Relaxed structures: KGaSe2

Biaxial strain was applied to KGaSe2 in the (001) plane. Positive strain is tensile. Indices refer to the conventional cell of the ordered crystal (I-42d). The atoms and the rest of the lattice relaxed, so that the only stress is the imposed one.

KGaSe2 (I-42d), relaxed in r2SCAN (VASP):
{"group": "I-42d", "cell": {"a": 7.276, "c": 8.718}, "sites": [["Ga", "4b", 0, 0, 0.5], ["K", "4a", 0, 0, 0], ["Se", "8d", 0.1593, 0.25, 0.625]]}

KGaSe2 (I-42d), relaxed in PBEsol (GPAW):
{"group": "I-42d", "cell": {"a": 7.267, "c": 8.599}, "sites": [["Ga", "4b", 0, 0, 0.5], ["K", "4a", 0, 0, 0], ["Se", "8d", 0.1637, 0.25, 0.625]]}

KGaSe2 (I-42d), relaxed in RPBE (SIESTA):
{"group": "I-42d", "cell": {"a": 7.448, "c": 9.31}, "sites": [["Ga", "4b", 0, 0, 0.5], ["K", "4a", 0, 0, 0], ["Se", "8d", 0.1585, 0.25, 0.625]]}

KGaSe2 (I-42d), +0.8% biaxial strain in the (001) plane, relaxed in r2SCAN (VASP):
{"group": "I-42d", "cell": {"a": 7.334, "c": 8.612}, "sites": [["Ga", "4b", 0, 0, 0.5], ["K", "4a", 0, 0, 0], ["Se", "8d", 0.158, 0.25, 0.625]]}

KGaSe2 (I-42d), +0.8% biaxial strain in the (001) plane, relaxed in PBEsol (GPAW):
{"group": "I-42d", "cell": {"a": 7.325, "c": 8.488}, "sites": [["Ga", "4b", 0, 0, 0.5], ["K", "4a", 0, 0, 0], ["Se", "8d", 0.1622, 0.25, 0.625]]}

KGaSe2 (I-42d), +0.8% biaxial strain in the (001) plane, relaxed in RPBE (SIESTA):
{"group": "I-42d", "cell": {"a": 7.507, "c": 9.195}, "sites": [["Ga", "4b", 0, 0, 0.5], ["K", "4a", 0, 0, 0], ["Se", "8d", 0.1572, 0.25, 0.625]]}

KGaSe2 (I-42d), +1.6% biaxial strain in the (001) plane, relaxed in r2SCAN (VASP):
{"group": "I-42d", "cell": {"a": 7.392, "c": 8.518}, "sites": [["Ga", "4b", 0, 0, 0.5], ["K", "4a", 0, 0, 0], ["Se", "8d", 0.1565, 0.25, 0.625]]}

KGaSe2 (I-42d), +1.6% biaxial strain in the (001) plane, relaxed in PBEsol (GPAW):
{"group": "I-42d", "cell": {"a": 7.383, "c": 8.388}, "sites": [["Ga", "4b", 0, 0, 0.5], ["K", "4a", 0, 0, 0], ["Se", "8d", 0.1606, 0.25, 0.625]]}

KGaSe2 (I-42d), +1.6% biaxial strain in the (001) plane, relaxed in RPBE (SIESTA):
{"group": "I-42d", "cell": {"a": 7.567, "c": 9.088}, "sites": [["Ga", "4b", 0, 0, 0.5], ["K", "4a", 0, 0, 0], ["Se", "8d", 0.1558, 0.75, 0.625]]}

KGaSe2 (I-42d), +2.4% biaxial strain in the (001) plane, relaxed in r2SCAN (VASP):
{"group": "I-42d", "cell": {"a": 7.45, "c": 8.429}, "sites": [["Ga", "4b", 0, 0, 0.5], ["K", "4a", 0, 0, 0], ["Se", "8d", 0.1549, 0.25, 0.625]]}

KGaSe2 (I-42d), +2.4% biaxial strain in the (001) plane, relaxed in PBEsol (GPAW):
{"group": "I-42d", "cell": {"a": 7.441, "c": 8.299}, "sites": [["Ga", "4b", 0, 0, 0.5], ["K", "4a", 0, 0, 0], ["Se", "8d", 0.1589, 0.75, 0.625]]}

KGaSe2 (I-42d), +2.4% biaxial strain in the (001) plane, relaxed in RPBE (SIESTA):
{"group": "I-42d", "cell": {"a": 7.626, "c": 8.994}, "sites": [["Ga", "4b", 0, 0, 0.5], ["K", "4a", 0, 0, 0], ["Se", "8d", 0.1543, 0.25, 0.625]]}

KGaSe2 (I-42d), +2.4% biaxial strain in the (001) plane, other dimensions held, relaxed in r2SCAN (VASP):
{"group": "I-42d", "cell": {"a": 7.45, "c": 8.721}, "sites": [["Ga", "4b", 0, 0, 0.5], ["K", "4a", 0, 0, 0], ["Se", "8d", 0.1528, 0.25, 0.625]]}

KGaSe2 (I-42d), +2.4% biaxial strain in the (001) plane, other dimensions held, relaxed in PBEsol (GPAW):
{"group": "I-42d", "cell": {"a": 7.441, "c": 8.599}, "sites": [["Ga", "4b", 0, 0, 0.5], ["K", "4a", 0, 0, 0], ["Se", "8d", 0.1566, 0.75, 0.625]]}

KGaSe2 (I-42d), +2.4% biaxial strain in the (001) plane, other dimensions held, relaxed in RPBE (SIESTA):
{"group": "I-42d", "cell": {"a": 7.626, "c": 9.311}, "sites": [["Ga", "4b", 0, 0, 0.5], ["K", "4a", 0, 0, 0], ["Se", "8d", 0.1526, 0.25, 0.625]]}
